Crystal record: Ti4Ru3Ag (Fmmm)

Ti4Ru3Ag was derived from Ti4Ru3Cu (Pmmm) by rearranging the Cu and Ru atoms into a pattern of space group Fmmm, then replacing Cu by Ag.

VASP relaxed the cell in r2SCAN, with PBE PAW potentials (Ti_sv, Ru_pv, Ag), a 500 eV cutoff, Gaussian smearing of 0.1 eV. A copy was also relaxed with PBEsol (GPAW) and the machine-learned potential PET-OMat-S.

Computing times, on virtual CPUs of a shared Intel Xeon server
Method | k-points | One run
r2SCAN (VASP) | 6×6×6 | not given
r2SCAN (GPAW) | 6×6×6 | 42 min on 8 CPUs
PBEsol (GPAW) | 6×6×6 | 11 min on 8 CPUs
PET-OMat-S | n/a | under 1 s on 1 CPU
One run is the wall time to compute the 16-atom cell from scratch, at fixed geometry with those k-points, plus any analysis of its bands, orbitals and charges, which differs between methods.

The density of states is a broadened average over interpolated bands, and can be 20% or more from the value at the Fermi level itself.

The crystal is orthorhombic (Fmmm). Its primitive cell in fractional coordinates:
a, b, c = 5.396, 5.396, 9.307 Å; α, β, γ = 101.19°, 101.19°, 109.29°
Ti 0.9993 0.9993 0.9986
Ti 0.4993 0.4993 0.9986
Ti 0.2507 0.2507 0.5014
Ti 0.7507 0.7507 0.5014
Ti 0.3898 0.8898 0.25
Ti 0.8602 0.3602 0.25
Ti 0.625 0.125 0.75
Ti 0.125 0.625 0.75
Ag 0.2462 0.7462 0.4924
Ag 0.0038 0.5038 0.0076
Ru 0.7508 0.2508 0.5016
Ru 0.4992 0.9992 0.9984
Ru 0.8753 0.8747 0.25
Ru 0.3747 0.3753 0.25
Ru 0.125 0.125 0.75
Ru 0.625 0.625 0.75

Property | Method and value
Formation energy (eV/atom) | r2SCAN gives −0.521, PBEsol gives −0.460, PET-OMat-S gives −0.456
Volume per atom (Å³) | r2SCAN gives 15.06, PBEsol gives 14.70, PET-OMat-S gives 15.23
Bulk modulus (GPa) | PET-OMat-S gives 177
Density of states within 0.4 eV of E_F (states/eV per atom) | r2SCAN gives 0.62, PBEsol gives 0.67

It has no band gap in r2SCAN, and the states at the Fermi level are mainly Ti d.

At 0 K, PET-OMat-S finds no imaginary vibration in a supercell of 64 atoms.